Crystal record: Sn6GePb5 (P3m1)

This crystal was built from Sn6GeSi5 (P3m1; itself made from Si by substitution) by replacing Si by Pb.

Method
We optimised the atoms and lattice with plane-wave r2SCAN in VASP, keeping the symmetry. We then ran TASK (VASP) on the result. For comparison we relaxed it with PBEsol (VASP) and the machine-learned potential PET-OMat-S.

Computing times, on virtual CPUs of a shared Intel Xeon server
Method | k-points | One run
r2SCAN (VASP) | 8×8×2 | not given
r2SCAN (GPAW) | 8×8×2 | 21 min on 8 CPUs
PBEsol (VASP) | 8×8×2 | not given
TASK (VASP) | 8×8×2 | not given
SCAN (VASP) | 8×8×2 | not given
PET-OMat-S | n/a | under 1 s on 1 CPU
One run is the wall time to compute the 12-atom cell from scratch, at fixed geometry with those k-points, plus any analysis of its bands, orbitals and charges, which differs between methods.

A machine-learned potential finds that this structure, once disturbed, distorts and gains at least 58 meV per atom. TASK is a meta-GGA for band gaps, whose exchange depends strongly on the kinetic energy density, with LDA correlation. The density of states is a broadened average over interpolated bands, and can be 20% or more from the value at the Fermi level itself.

Properties
Method | Formation energy (eV/atom) | Volume per atom (Å³) | Density of states within 0.4 eV of E_F (states/eV per atom)
r2SCAN | 0.146 | 36.82 | 0.22
PBEsol | 0.199 | 36.25 | 0.27
PET-OMat-S | 0.159 | 38.36 | n/a
TASK | n/a | n/a | 0.16

It has no band gap in r2SCAN, and the states at the Fermi level are mainly Sn p and Pb p.

Stability
At 0 K, PET-OMat-S finds it unstable, with imaginary vibration in a supercell of 48 atoms (down to 26i cm⁻¹). In r2SCAN it is unstable against its elements.

Structure
The crystal is trigonal (P3m1). Its primitive cell in POSCAR format:
Sn6GePb5
1.0
0 -4.0495 2.338
0 4.0495 2.338
-23.332 0 0
Pb Ge Sn
5 1 6
Direct
0.6667 0.3333 0.0301
0 0 0.5113
0 0 0.6398
0.6667 0.3333 0.6906
0.6667 0.3333 0.8189
0 0 0.1886
0.6667 0.3333 0.1561
0 0 0.3041
0.6667 0.3333 0.3445
0.6667 0.3333 0.4667
0 0 0.8637
0 0 0.9856